Relaxed structures: LiNbO3

In LiNbO3 at 12 GPa, every Nb atom was replaced by Ta or Bi. Each began in the structure of LiNbO3, and the atoms and the lattice relaxed at 12 GPa within its symmetry.

LiTaO3 (R3c), at 12 GPa, relaxed in PBEsol (VASP):
{"group": "R3c", "cell": {"a": 4.994, "c": 13.518}, "sites": [["Li", "6a", 0, 0, 0.2942], ["O", "18b", 0.0345, 0.3486, 0.5758], ["Ta", "6a", 0, 0, 0.0069]]}

LiBiO3 (R3c), at 12 GPa, relaxed in PBEsol (VASP):
{"group": "R3c", "cell": {"a": 5.146, "c": 13.736}, "sites": [["Bi", "6a", 0, 0, 0.0113], ["Li", "6a", 0, 0, 0.3005], ["O", "18b", 0.0194, 0.3734, 0.0723]]}
